Relaxed structures: Sr3SnO

The amount of As in Sr3SnO was varied, by putting it in place of one Sn atom in cells of 35 and 20 atoms. In each cell the atoms and the lattice relaxed.

Sr3SnO (Pm-3m), relaxed in rev-vdW-DF2 (VASP):
{"group": "Pm-3m", "cell": {"a": 5.126}, "sites": [["O", "1b", 0.5, 0.5, 0.5], ["Sn", "1a", 0, 0, 0], ["Sr", "3c", 0, 0.5, 0.5]]}

Sr3SnO (Pm-3m), relaxed in SOGGA11 (VASP):
{"group": "Pm-3m", "cell": {"a": 5.308}, "sites": [["O", "1b", 0.5, 0.5, 0.5], ["Sn", "1a", 0, 0, 0], ["Sr", "3c", 0, 0.5, 0.5]]}

As substituting for Sn in Sr3SnO (Pm-3m), 14.3% As, relaxed in r2SCAN (our DFT code):
{"group": "R-3", "cell": {"a": 19.177, "c": 8.878}, "sites": [["As", "3a", 0, 0, 0], ["O", "3b", 0, 0, 0.5], ["O", "18f", 0.0473, 0.2367, 0.1659], ["Sn", "18f", 0.0474, 0.2371, 0.6679], ["Sr", "9e", 0, 0.5, 0], ["Sr", "18f", 0.0238, 0.6189, 0.3333], ["Sr", "18f", 0.0239, 0.1191, 0.3332], ["Sr", "18f", 0.0715, 0.8573, 0.9998]]}

As substituting for Sn in Sr3SnO (Pm-3m), 14.3% As, relaxed in PBEsol (our DFT code):
{"group": "R-3", "cell": {"a": 18.984, "c": 8.787}, "sites": [["As", "3a", 0, 0, 0], ["O", "3b", 0, 0, 0.5], ["O", "18f", 0.0473, 0.2368, 0.1659], ["Sn", "18f", 0.0475, 0.2373, 0.6676], ["Sr", "9e", 0, 0.5, 0], ["Sr", "18f", 0.0238, 0.6189, 0.3334], ["Sr", "18f", 0.0239, 0.119, 0.333], ["Sr", "18f", 0.0714, 0.8574, 0.9998]]}

As substituting for Sn in Sr3SnO (Pm-3m), 14.3% As, relaxed in SOGGA11 (VASP):
{"group": "R-3", "cell": {"a": 19.751, "c": 9.145}, "sites": [["As", "3a", 0, 0, 0], ["O", "3b", 0, 0, 0.5], ["O", "18f", 0.0472, 0.2362, 0.1655], ["Sn", "18f", 0.0473, 0.2368, 0.6682], ["Sr", "9e", 0, 0.5, 0], ["Sr", "18f", 0.0237, 0.6185, 0.3344], ["Sr", "18f", 0.0237, 0.119, 0.3333], ["Sr", "18f", 0.0711, 0.8576, 0.0002]]}

As substituting for Sn in Sr3SnO (Pm-3m), 14.3% As, relaxed in r2SCAN+rVV10 (our DFT code):
{"group": "R-3", "cell": {"a": 19.086, "c": 8.836}, "sites": [["As", "3a", 0, 0, 0], ["O", "3b", 0, 0, 0.5], ["O", "18f", 0.0473, 0.2367, 0.1659], ["Sn", "18f", 0.0474, 0.2371, 0.6678], ["Sr", "9e", 0, 0.5, 0], ["Sr", "18f", 0.0238, 0.619, 0.3333], ["Sr", "18f", 0.0239, 0.119, 0.3331], ["Sr", "18f", 0.0714, 0.8574, 0.9997]]}

As substituting for Sn in Sr3SnO (Pm-3m), 14.3% As, relaxed in HSE06 (our DFT code):
{"group": "R-3", "cell": {"a": 19.175, "c": 8.878}, "sites": [["As", "3a", 0, 0, 0], ["O", "3b", 0, 0, 0.5], ["O", "18f", 0.0473, 0.2366, 0.1658], ["Sn", "18f", 0.0474, 0.2371, 0.6677], ["Sr", "9e", 0, 0.5, 0], ["Sr", "18f", 0.0238, 0.6189, 0.3333], ["Sr", "18f", 0.0238, 0.119, 0.3332], ["Sr", "18f", 0.0714, 0.8574, 0.9998]]}

As substituting for Sn in Sr3SnO (Pm-3m), 25% As, relaxed in r2SCAN (our DFT code):
{"group": "Im-3m", "cell": {"a": 10.218}, "sites": [["As", "2a", 0, 0, 0], ["O", "8c", 0.25, 0.25, 0.25], ["Sn", "6b", 0, 0, 0.5], ["Sr", "24h", 0, 0.2499, 0.2499]]}

As substituting for Sn in Sr3SnO (Pm-3m), 25% As, relaxed in PBEsol (our DFT code):
{"group": "Im-3m", "cell": {"a": 10.115}, "sites": [["As", "2a", 0, 0, 0], ["O", "8c", 0.25, 0.25, 0.25], ["Sn", "6b", 0, 0, 0.5], ["Sr", "24h", 0, 0.2497, 0.2497]]}

As substituting for Sn in Sr3SnO (Pm-3m), 25% As, relaxed in rev-vdW-DF2 (VASP):
{"group": "Im-3m", "cell": {"a": 10.187}, "sites": [["As", "2a", 0, 0, 0], ["O", "8c", 0.25, 0.25, 0.25], ["Sn", "6b", 0, 0, 0.5], ["Sr", "24h", 0, 0.2498, 0.2498]]}

As substituting for Sn in Sr3SnO (Pm-3m), 25% As, relaxed in SOGGA11 (VASP):
{"group": "Im-3m", "cell": {"a": 10.516}, "sites": [["As", "2a", 0, 0, 0], ["O", "8c", 0.25, 0.25, 0.25], ["Sn", "6b", 0, 0, 0.5], ["Sr", "24h", 0, 0.2499, 0.2499]]}

As substituting for Sn in Sr3SnO (Pm-3m), 25% As, relaxed in r2SCAN+rVV10 (our DFT code):
{"group": "Im-3m", "cell": {"a": 10.169}, "sites": [["As", "2a", 0, 0, 0], ["O", "8c", 0.25, 0.25, 0.25], ["Sn", "6b", 0, 0, 0.5], ["Sr", "24h", 0, 0.2498, 0.2498]]}
